Pb2Zr2N3Cl3 (Pmm2)

The starting structure is that of PbTiO3 (P4mm), with O replaced by equal parts of N and Cl and Ti replaced by Zr in one ordered arrangement.

PBE: plane-wave DFT, gave the structure

Computing times, on virtual CPUs of a shared Intel Xeon (Granite Rapids) server
Method | k-points | One run
PBE | 7×3×8 | 2.8 min on 1 CPU
r2SCAN | 7×3×8 | 2.6 min on 1 CPU
One run is the wall time to compute the 10-atom cell from scratch, at fixed geometry with those k-points, plus any analysis of its bands, orbitals and charges, which differs between methods.

A machine-learned potential finds that this structure, once disturbed, distorts and gains at least 282 meV per atom.

The crystal is orthorhombic (Pmm2). Its primitive cell in JSON:
{"lattice_angstrom": [[4.6049, 0.0, 0.0], [0.0, 11.3585, 0.0], [0.0, 0.0, 4.0417]], "species": ["N", "N", "N", "Cl", "Cl", "Cl", "Zr", "Zr", "Pb", "Pb"], "fractional": [[0.5, 0.2839, 0.9614], [0.5, 0.5, 0.4615], [0.5, 0.7161, 0.9614], [0.5, 0.0, 0.4437], [0.0, 0.2064, 0.4638], [0.0, 0.7936, 0.4638], [0.5, 0.3214, 0.4613], [0.5, 0.6786, 0.4613], [0.0, 0.0, 0.98], [0.0, 0.5, 0.9612]]}

The machine-learned potential PET-MAD-S 1.6 relaxes the crystal into a higher symmetry, or very nearly so.

Property | PBE
Formation energy (eV/atom) | −0.640
Volume per atom (Å³) | 21.14

It has no band gap in PBE.